Relaxed structures: AgAuO

In AgAuO, one Au atom in 8 was replaced by Mg, Ni or Cd. All runs used one cell of 24 atoms, in which the atoms and the lattice relaxed.

Mg substituting for Au in AgAuO (Cmme), 1 in 8, relaxed in PBEsol:
{"group": "C2/m", "cell": {"a": 7.785, "b": 15.625, "c": 7.071, "beta": 114.37}, "sites": [["Ag", "8j", 0.1328, 0.3883, 0.7266], ["Ag", "8j", 0.1561, 0.1408, 0.7827], ["Au", "2b", 0, 0.5, 0], ["Au", "4f", 0.25, 0.25, 0.5], ["Au", "4g", 0, 0.2641, 0], ["Au", "4i", 0.2049, 0, 0.5581], ["Mg", "2a", 0, 0, 0], ["O", "4i", 0.2071, 0, 0.8599], ["O", "4i", 0.2122, 0, 0.2747], ["O", "8j", 0.0105, 0.2658, 0.7217]]}

Ni substituting for Au in AgAuO (Cmme), 1 in 8, spin-polarized, relaxed in PBEsol:
{"group": "C2/m", "cell": {"a": 8.516, "b": 15.127, "c": 7.44, "beta": 122.73}, "sites": [["Ag", "8j", 0.1215, 0.1244, 0.7665], ["Ag", "8j", 0.1241, 0.3749, 0.7481], ["Au", "2b", 0, 0.5, 0], ["Au", "4f", 0.25, 0.25, 0.5], ["Au", "4g", 0, 0.2525, 0], ["Au", "4i", 0.2443, 0, 0.4819], ["Ni", "2a", 0, 0, 0], ["O", "4i", 0.0064, 0.5, 0.736], ["O", "4i", 0.017, 0, 0.7725], ["O", "8j", 0.2326, 0.2475, 0.7567]]}

Cd substituting for Au in AgAuO (Cmme), 1 in 8, relaxed in PBEsol:
{"group": "C2/m", "cell": {"a": 8.021, "b": 15.376, "c": 7.267, "beta": 115.41}, "sites": [["Ag", "8j", 0.1176, 0.3861, 0.7235], ["Ag", "8j", 0.1562, 0.1398, 0.7779], ["Au", "2b", 0, 0.5, 0], ["Au", "4f", 0.25, 0.25, 0.5], ["Au", "4g", 0, 0.2607, 0], ["Au", "4i", 0.2197, 0, 0.5525], ["Cd", "2a", 0, 0, 0], ["O", "4i", 0.2198, 0, 0.838], ["O", "4i", 0.2372, 0, 0.284], ["O", "8j", 0.0041, 0.2615, 0.7262]]}
